Orthorhombic CoNiRu2Cu3 from first principles

CoNiRu2Cu3 was built from CoNi3Cu3 (Imm2; itself made from Cu by substitution) by replacing 66.7% of the Ni by Ru in an ordered pattern.

How was it computed?
VASP relaxed the cell in r2SCAN, with PBE PAW potentials (Co, Ni, Cu, Ru_pv), a 500 eV cutoff, Gaussian smearing of 0.1 eV. A copy was also relaxed with PBEsol (VASP) and the machine-learned potential PET-OMat-S.

Computing times, on virtual CPUs of a shared Intel Xeon server
Method | k-points | One run
r2SCAN (VASP) | 14×14×14 | not given
PBEsol (VASP) | 14×14×14 | not given
PET-OMat-S | n/a | under 1 s on 1 CPU
PBEsol+DMFT (w2dynamics) | 14×14×14 | 17 min on 16 CPUs
One run is the wall time to compute the 7-atom cell from scratch, at fixed geometry with those k-points, plus any analysis of its bands, orbitals and charges, which differs between methods. DMFT's k-points and times are for primitive cells, which can have fewer atoms, and one run covers its bands and all the iterations of its loop.

r2SCAN tends to overstate a metal's moments. The density of states is a broadened average over interpolated bands, and can be 20% or more from the value at the Fermi level itself. The spins were started parallel, and another order may lie lower.

Where are the atoms?
data_CoNiRu2Cu3
_symmetry_space_group_name_H-M 'Imm2'
_symmetry_Int_Tables_number 44
_cell_length_a 2.518
_cell_length_b 3.695
_cell_length_c 18.101
_cell_angle_alpha 90
_cell_angle_beta 90
_cell_angle_gamma 90
loop_
_atom_site_label
_atom_site_fract_x
_atom_site_fract_y
_atom_site_fract_z
Co1 0 0 0.2884
Ru1 0 0 0.5701
Ru2 0 0 0.8553
Ni1 0 0 0.4277
Cu1 0 0 0.9976
Cu2 0 0 0.1468
Cu3 0 0 0.7141

What does the calculation predict?
Property | r2SCAN | PBEsol | PET-OMat-S
Formation energy (eV/atom) | 0.240 | 0.220 | 0.223
Spin moment per atom (μB) | 0.48 | 0.12 | n/a
Volume per atom (Å³) | 12.03 | 11.71 | 12.17
Bulk modulus (GPa) | n/a | n/a | 177
Density of states within 0.4 eV of E_F (states/eV per atom) | 0.99 | 1.14 | n/a

It has no band gap in r2SCAN. Dynamical mean-field theory (PBEsol+DMFT in w2dynamics; U = 7.3 eV and J = 0.88 eV on Co d; U = 8.5 eV and J = 0.93 eV on Ni d; U = 4.7 eV and J = 0.62 eV on Ru d) describes the paramagnet at 600 K. Such results depend on U and J. The paramagnet is a Fermi liquid. It has a mass enhancement of 1.6 and no large unscreened d moment.

What is known of its stability?
At 0 K, PET-OMat-S finds no imaginary vibration in a supercell of 56 atoms. In r2SCAN it is unstable against its elements.